Monoclinic Sr3V4O9 from first principles

The starting structure is that of Ba3Er4O9 (R3), with Er replaced by V, and Ba replaced by Sr.

Method
VASP relaxed the atoms and the lattice in PBE+U, with PBE PAW potentials (O, V_pv, Sr_sv), a 520 eV cutoff, Gaussian smearing of 0.05 eV, U = 3.25 eV on V d and 5×5×5 k-points along the computed cell's own vectors. r2SCAN was run once at that geometry, with no U, from the same starting spins. The spins are collinear and spin–orbit coupling is left out, so no moment has an orbital part. An atom's moment is the part within a sphere round it, so the atoms' moments needn't add up to the cell's. In a test, such moments on V to Ni lay typically 0.2 to 0.4 μB from measured ordered moments. In a test, a search of spin orders like the one below ended with antiparallel spins for three in four known antiferromagnets, and with parallel ones for seven in eight ferromagnets.

Computing times, on virtual CPUs of a shared Intel Xeon server
Method | k-points | Work | Runs | Total CPU time
PBE+U (VASP) | 5×5×5 | 1 cell of 16 atoms, relaxed | 30 | 19 h
r2SCAN (VASP) | 5×5×5 | 1 cell of 16 atoms, fixed geometry | 1 | 82 min
A total includes any relaxation, mostly from another method's geometry, and further runs for band edges, spin states, other properties or references, whose cells and meshes can differ.

The PBE+U formation energy is against the pure elements, each relaxed by the same method but with no U on V. It includes the fitted corrections of Wang et al. (2021) that the Materials Project uses: −0.687 eV for each O and −1.700 eV for each V. In a test on known compounds, such values lay typically 0.05 eV per atom from measured enthalpies, and over 0.18 in one case of ten. It doesn't show whether the crystal is stable against other compounds.

Results
Net spin moment of the 16-atom cell: PBE+U gives 8.00 μB, r2SCAN gives 8.00 μB
Formation energy: PBE+U gives −2.745 eV/atom
Volume: PBE+U gives 12.95 Å³ per atom

In PBE+U the state given has parallel spins, and a gap at the computed k-points. Its spins started with sizes of 3 μB on V. The crystal was first relaxed from a start with parallel spins, and two other patterns of signs were then tried at that geometry. The first state was taken further. The nearest other had antiparallel spins that cancel, and lay 18 meV per atom of V above it. An order that wasn't tried may lie lower. While the symmetry was kept, the lowest of these states had partly filled d levels and no gap. So it was relaxed again with no symmetry, which lets the d orbitals fill otherwise. That lowered it by 53 meV per atom, and gave the structure and values here. The orders weren't compared again. Any distortions of under 0.02 Å were then averaged out. The crystal started in the space group R3 and ended in C2. That change may belong to this one state at 0 K, and need not be seen in a sample.

Structure
The crystal is monoclinic (C2). Its 16-atom cell in JSON:
{"lattice_angstrom": [[-5.5705, 0.0, 0.0], [2.7853, -4.81, 0.0179], [2.7853, 1.5747, 7.7244]], "species": ["O", "O", "O", "O", "O", "O", "O", "O", "O", "V", "V", "V", "V", "Sr", "Sr", "Sr"], "fractional": [[0.958, 0.5172, 0.9267], [0.3864, 0.4251, 0.9128], [0.4776, 0.9529, 0.9188], [0.7165, 0.4114, 0.5869], [0.1821, 0.3192, 0.5729], [0.2739, 0.8835, 0.5809], [0.3813, 0.9686, 0.2558], [0.825, 0.8678, 0.2439], [0.2844, 0.4182, 0.2498], [0.1626, 0.574, 0.7329], [0.2688, 0.1386, 0.4032], [0.5238, 0.2624, 0.7668], [0.3951, 0.6979, 0.0965], [0.0, 0.9986, 0.9955], [0.6739, 0.8378, 0.5041], [0.8326, 0.4182, 0.2498]]}

Spin moments in μB, in the same order of atoms:
PBE+U: −0.03 −0.01 −0.01 −0.01 −0.03 −0.01 0.01 0.01 −0.01 1.89 1.86 1.89 1.86 0.01 0.01 0.01
r2SCAN: −0.02 0.00 0.00 0.00 −0.02 0.00 0.01 0.01 −0.02 1.84 1.82 1.84 1.82 0.01 0.01 0.01